Crystal record: CoGa2B2 (P4/mbm)

This crystal was built from CoAl2B2 (P4/mbm) by replacing Al by Ga.

How was it computed?
We optimised the atoms and lattice with plane-wave r2SCAN in our DFT code, keeping the symmetry. For comparison we relaxed it with the hybrid HSE06 (our DFT code), PBEsol (our DFT code) and the hybrid HSEsol+SOC (our DFT code).

Computing times, on virtual CPUs of a shared AMD EPYC server
Method | k-points | One run
r2SCAN (our DFT code) | 6×6×10 | 34 s on 1 CPU
r2SCAN (VASP) | 6×6×10 | not given
PBEsol (our DFT code) | 6×6×10 | 29 s on 1 CPU
r2SCAN+rVV10 (our DFT code) | 6×6×10 | 26 s on 1 CPU
OFR2 (VASP) | 6×6×10 | not given
HSE06 (our DFT code) | 6×6×10 | 40 s on 6 CPUs
HSEsol+SOC (our DFT code) | 6×6×10 | 2.1 min on 16 CPUs
One run is the wall time to compute the 10-atom cell from scratch, at fixed geometry with those k-points, plus any analysis of its bands, orbitals and charges, which differs between methods.

A machine-learned potential finds that this structure, once disturbed, distorts and gains at least 73 meV per atom. The properties listed below are for a state with no moment on Co. HSE06 tends to make a metal's bands too wide and its moments too large, so a GGA is often nearer to measurement. HSEsol+SOC tends to make a metal's bands too wide and its moments too large, so a GGA is often nearer to measurement. HSEsol is HSE06's screened hybrid on PBEsol in place of PBE. The density of states is a broadened average over interpolated bands, and can be 20% or more from the value at the Fermi level itself.

Where are the atoms?
The crystal is tetragonal, P4/mbm (No. 127), with a = 5.479 Å, c = 3.359 Å. Its sites are B 4g (0.109, 0.391, 0); Ga 4h (0.304, 0.196, 1/2); Co 2a (0, 0, 0).

What does the calculation predict?
Property | r2SCAN | HSE06 | PBEsol | HSEsol+SOC
Formation energy (eV/atom) | 0.307 | 0.348 | 0.197 | n/a
Volume per atom (Å³) | 10.08 | 10.02 | 10.01 | 9.79
Density of states at E_F (states/eV per atom) | 0.32 | 0.23 | 0.37 | 0.22
Highest phonon at Γ (cm⁻¹) | n/a | 875 | 837 | n/a

It has no band gap in r2SCAN. It has none in HSE06 or HSEsol+SOC either.

What is known of its stability?
At 0 K, PBEsol finds it unstable against strain. In r2SCAN it is unstable against its elements.